Relaxed structures: NbMoNi6

In NbMoNi6 at 2.5 GPa, every Nb atom was replaced by Al, Cr, Ru or Ta. Each began in the structure of NbMoNi6, and the atoms and the lattice relaxed at 2.5 GPa within its symmetry.

AlMoNi6 (P-6m2), at 2.5 GPa, relaxed in PBEsol (VASP):
{"group": "P-6m2", "cell": {"a": 4.985, "c": 4.111}, "sites": [["Al", "1e", "2/3", "1/3", 0], ["Mo", "1b", 0, 0, 0.5], ["Ni", "3j", 0.1688, 0.3376, 0], ["Ni", "3k", 0.0057, 0.5028, 0.5]]}

CrMoNi6 (P-6m2), at 2.5 GPa, spin-polarized, relaxed in PBEsol (VASP):
{"group": "P-6m2", "cell": {"a": 4.969, "c": 4.112}, "sites": [["Cr", "1e", "2/3", "1/3", 0], ["Mo", "1b", 0, 0, 0.5], ["Ni", "3j", 0.1683, 0.3366, 0], ["Ni", "3k", 0.0002, 0.5001, 0.5]]}

RuMoNi6 (P-6m2), at 2.5 GPa, relaxed in PBEsol (VASP):
{"group": "P-6m2", "cell": {"a": 5.01, "c": 4.119}, "sites": [["Mo", "1b", 0, 0, 0.5], ["Ni", "3j", 0.168, 0.3359, 0], ["Ni", "3k", 0.5, 0, 0.5], ["Ru", "1e", "2/3", "1/3", 0]]}

TaMoNi6 (P-6m2), at 2.5 GPa, relaxed in PBEsol (VASP):
{"group": "P-6m2", "cell": {"a": 5.029, "c": 4.223}, "sites": [["Mo", "1b", 0, 0, 0.5], ["Ni", "3j", 0.1667, 0.3334, 0], ["Ni", "3k", 0.0089, 0.5044, 0.5], ["Ta", "1e", "2/3", "1/3", 0]]}
